Relaxed structures: SnSi3

In SnSi3, a fraction x of the Si atoms was replaced by Ge. Every composition used one cell of 4 atoms with 3 of these sites, and the atoms and the lattice relaxed.

SnSi3 (Fmm2), relaxed in PBEsol (our DFT code):
{"group": "Fmm2", "cell": {"a": 4.017, "b": 9.613, "c": 10.164}, "sites": [["Si", "4a", 0, 0, 0.8359], ["Si", "8c", 0, 0.1838, 0.9913], ["Sn", "4a", 0, 0, 0.1816]]}

SnSi3 (Fmm2), relaxed in PW91 (VASP):
{"group": "Fmm2", "cell": {"a": 4.054, "b": 9.715, "c": 10.283}, "sites": [["Si", "4a", 0, 0, 0.837], ["Si", "8c", 0, 0.1839, 0.9907], ["Sn", "4a", 0, 0, 0.1817]]}

SnSi2Ge (Fmm2), relaxed in PBEsol (our DFT code):
{"group": "Fmm2", "cell": {"a": 4.04, "b": 9.685, "c": 10.335}, "sites": [["Ge", "4a", 0, 0, 0.8352], ["Si", "8c", 0, 0.1846, 0.9932], ["Sn", "4a", 0, 0, 0.1784]]}

SnSi2Ge (Fmm2), relaxed in PW91 (VASP):
{"group": "Fmm2", "cell": {"a": 4.084, "b": 9.815, "c": 10.485}, "sites": [["Ge", "4a", 0, 0, 0.8356], ["Si", "8c", 0, 0.185, 0.9932], ["Sn", "4a", 0, 0, 0.178]]}

SnSi2Ge (Fmm2), relaxed in PBE (CP2K):
{"group": "Fmm2", "cell": {"a": 4.094, "b": 9.809, "c": 10.492}, "sites": [["Ge", "4a", 0, 0, 0.8353], ["Si", "8c", 0, 0.1851, 0.9932], ["Sn", "4a", 0, 0, 0.1783]]}

SnSiGe2 (Cm), relaxed in PBEsol (our DFT code):
{"group": "Cm", "cell": {"a": 9.823, "b": 4.098, "c": 7.147, "beta": 133.36}, "sites": [["Ge", "2a", 0.1792, 0, 0.9875], ["Ge", "2a", 0.3313, 0.5, 0.6667], ["Si", "2a", 0.3121, 0.5, 0.9865], ["Sn", "2a", 0.1774, 0, 0.3593]]}

SnGe3 (Fmm2), relaxed in PBEsol (our DFT code):
{"group": "Fmm2", "cell": {"a": 4.163, "b": 9.974, "c": 10.462}, "sites": [["Ge", "4a", 0, 0, 0.8314], ["Ge", "8c", 0, 0.1818, 0.9937], ["Sn", "4a", 0, 0, 0.1811]]}

SnGe3 (Fmm2), relaxed in PW91 (VASP):
{"group": "Fmm2", "cell": {"a": 4.24, "b": 10.164, "c": 10.64}, "sites": [["Ge", "4a", 0, 0, 0.1688], ["Ge", "8c", 0, 0.1815, 0.0061], ["Sn", "4a", 0, 0, 0.819]]}
